HfNb3Pt8 (Immm)

This crystal was modelled from TaPt2 (I4/mmm) by replacing 75% of the Ta by Nb in an ordered pattern, then replacing Ta by Hf.

The geometry is from r2SCAN (our DFT code, 500 eV cutoff) under symmetry constraints. Values from the hybrid HSE06 (our DFT code) and PBEsol (our DFT code) follow a separate relaxation.

Computing times, on virtual CPUs of a shared AMD EPYC server
Method | k-points | One run
r2SCAN (our DFT code) | 7×7×7 | 2.7 min on 1 CPU
r2SCAN (VASP) | 7×7×7 | not given
PBEsol (our DFT code) | 7×7×7 | 1.8 min on 1 CPU
TM (VASP) | 7×7×7 | not given
LAK (VASP) | 7×7×7 | not given
HSE06 (our DFT code) | 7×7×7 | 66 s on 16 CPUs
One run is the wall time to compute the 12-atom cell from scratch, at fixed geometry with those k-points, plus any analysis of its bands, orbitals and charges, which differs between methods.

HSE06 tends to make a metal's bands too wide and its moments too large, so a GGA is often nearer to measurement. The density of states is a broadened average over interpolated bands, and can be 20% or more from the value at the Fermi level itself.

The crystal is orthorhombic (Immm). Its primitive cell in POSCAR format:
HfNb3Pt8
1.0
3.4091 -3.4091 0
-5.1195 -1.7104 -4.2423
5.1195 1.7104 -4.2423
Nb Hf Pt
3 1 8
Direct
0.002 0.002 0.998
0.25 0.75 0.25
0.498 0.498 0.502
0.75 0.25 0.75
0.25 0.4113 0.9113
0.4942 0.1565 0.1682
0.75 0.9105 0.4105
0.0058 0.6682 0.6565
0.75 0.5895 0.0895
0.0058 0.3435 0.3318
0.25 0.0887 0.5887
0.4942 0.8318 0.8435

At 0 K, the machine-learned potential SevenNet-l3i5 finds no imaginary vibration in a supercell of 24 atoms.

Property | Method and value
Formation energy (eV/atom) | r2SCAN gives −0.849, HSE06 gives −0.953, PBEsol gives −0.773
Volume per atom (Å³) | r2SCAN gives 16.46, HSE06 gives 16.32, PBEsol gives 16.17
Bulk modulus (GPa) | PBEsol gives 250
Density of states within 0.4 eV of E_F (states/eV per atom) | r2SCAN gives 0.37, HSE06 gives 0.28, PBEsol gives 0.42
Shear modulus (GPa) | PBEsol gives 77

It has no band gap in r2SCAN, and the states at the Fermi level are mainly Nb d and Pt d. It has none in HSE06 either. The machine-learned potential SevenNet-l3i5 disagrees on the shear modulus, giving 46 GPa.